Relaxed structures: TiPt2S2Se4

One point defect at a time was put into TiPt2S2Se4: Ti vacancy; Ti-on-Pt antisite (next to 3 S and 3 Se); Se-on-Pt antisite (next to 3 S and 3 Se). The perfect cell has 36 atoms. Its lattice was held, and the atoms relaxed.

A neutral Ti vacancy in TiPt2S2Se4 (P3m1), 36-atom cell, relaxed in PBE+D3(BJ) (VASP):
{"group": "P3m1", "cell": {"a": 7.263, "c": 15.474}, "sites": [["Pt", "1a", 0, 0, 0.3405], ["Pt", "1a", 0, 0, 0.6564], ["Pt", "3d", 0.5001, 0.0001, 0.6573], ["Pt", "3d", 0.5003, 0.0006, 0.3397], ["S", "1b", "1/3", "2/3", 0.9185], ["S", "1c", "2/3", "1/3", 0.4189], ["S", "3d", 0.1677, 0.3353, 0.4167], ["S", "3d", 0.3423, 0.1712, 0.9232], ["Se", "1b", "1/3", "2/3", 0.2456], ["Se", "1b", "1/3", "2/3", 0.5698], ["Se", "1c", "2/3", "1/3", 0.1014], ["Se", "1c", "2/3", "1/3", 0.7476], ["Se", "3d", 0.1662, 0.3324, 0.746], ["Se", "3d", 0.174, 0.348, 0.1], ["Se", "3d", 0.3328, 0.1664, 0.2528], ["Se", "3d", 0.3344, 0.1672, 0.57], ["Ti", "3d", 0.5043, 0.0086, 0.9963]]}

A neutral Ti-on-Pt antisite (next to 3 S and 3 Se) in TiPt2S2Se4 (P3m1), 36-atom cell, relaxed in PBE+D3(BJ) (VASP):
{"group": "P3m1", "cell": {"a": 7.263, "c": 15.474}, "sites": [["Pt", "1a", 0, 0, 0.6588], ["Pt", "3d", 0.5004, 0.0007, 0.6606], ["Pt", "3d", 0.5007, 0.0015, 0.3419], ["S", "1b", "1/3", "2/3", 0.9107], ["S", "1c", "2/3", "1/3", 0.4189], ["S", "3d", 0.1706, 0.3412, 0.424], ["S", "3d", 0.3307, 0.1653, 0.9113], ["Se", "1b", "1/3", "2/3", 0.2557], ["Se", "1b", "1/3", "2/3", 0.5747], ["Se", "1c", "2/3", "1/3", 0.0892], ["Se", "1c", "2/3", "1/3", 0.7488], ["Se", "3d", 0.166, 0.3321, 0.7475], ["Se", "3d", 0.1673, 0.3346, 0.0933], ["Se", "3d", 0.332, 0.166, 0.253], ["Se", "3d", 0.3357, 0.1678, 0.573], ["Ti", "1a", 0, 0, 0.3563], ["Ti", "1a", 0, 0, 0.9946], ["Ti", "3d", 0.5007, 0.0014, 0.9929]]}

A neutral Se-on-Pt antisite (next to 3 S and 3 Se) in TiPt2S2Se4 (P3m1), 36-atom cell, relaxed in PBE+D3(BJ) (VASP):
{"group": "P3m1", "cell": {"a": 7.263, "c": 15.474}, "sites": [["Pt", "1a", 0, 0, 0.6566], ["Pt", "3d", 0.0012, 0.5006, 0.347], ["Pt", "3d", 0.5007, 0.0014, 0.6577], ["S", "1b", "1/3", "2/3", 0.9103], ["S", "1c", "2/3", "1/3", 0.4242], ["S", "3d", 0.1765, 0.353, 0.4295], ["S", "3d", 0.333, 0.1665, 0.9109], ["Se", "1a", 0, 0, 0.3461], ["Se", "1b", "1/3", "2/3", 0.259], ["Se", "1b", "1/3", "2/3", 0.5707], ["Se", "1c", "2/3", "1/3", 0.092], ["Se", "1c", "2/3", "1/3", 0.7466], ["Se", "3d", 0.1666, 0.3331, 0.7449], ["Se", "3d", 0.167, 0.3339, 0.0924], ["Se", "3d", 0.3345, 0.1673, 0.5705], ["Se", "3d", 0.3437, 0.1718, 0.2546], ["Ti", "1a", 0, 0, 0.9938], ["Ti", "3d", 0.0001, 0.5001, 0.9928]]}
